WTa3Se2Te6 (P3m1)

This crystal was modelled from WMo3Se2Te6 (P3m1; itself made from MoTe2 by substitution) by replacing Mo by Ta.

How was it computed?
rev-vdW-DF2: plane-wave DFT (VASP), gave the structure
LAK: meta-GGA DFT (VASP), at the rev-vdW-DF2 geometry

Computing times, on virtual CPUs of a shared server
Method | k-points | One run
rev-vdW-DF2 (VASP) | 11×11×1 | 5.7 min on 16 CPUs
LAK (VASP) | 11×11×1 | 27 min on 4 CPUs
One run is the wall time to compute the 12-atom cell from scratch, at fixed geometry with those k-points, plus any analysis of its bands, orbitals and charges, which differs between methods.

The density of states is a broadened average over interpolated bands, and can be 20% or more from the value at the Fermi level itself. The orbitals' densities at the program's own Fermi level add up to more than the rev-vdW-DF2 density of states. Two such values in three are over 10% too low, and some by half.

Where are the atoms?
The crystal is trigonal (P3m1). Its primitive cell in extended XYZ format, in Å:
12
Lattice="3.5734 0 0 -1.7867 -3.0946 0 0 0 -27.4374" pbc="T T T"
Se 1.787 -1.032 -18.757
Se 1.787 -1.032 -15.478
Ta 1.787 -1.032 -23.837
Ta 0 -2.063 -17.117
Ta 0 -2.063 -3.463
Te 0 -2.063 -25.716
Te 0 -2.063 -21.957
Te 1.787 -1.032 -5.337
Te 0 -2.063 -12.268
Te 0 -2.063 -8.652
Te 1.787 -1.032 -1.586
W 1.787 -1.032 -10.456

What does the calculation predict?
Formation energy (eV/atom): rev-vdW-DF2 gives −0.353
Volume per atom (Å³): rev-vdW-DF2 gives 25.28
Density of states within 0.4 eV of E_F (states/eV per atom): rev-vdW-DF2 gives 0.63, LAK gives 0.56

It has no band gap in rev-vdW-DF2, and the states at the Fermi level are mainly Ta d and Te p.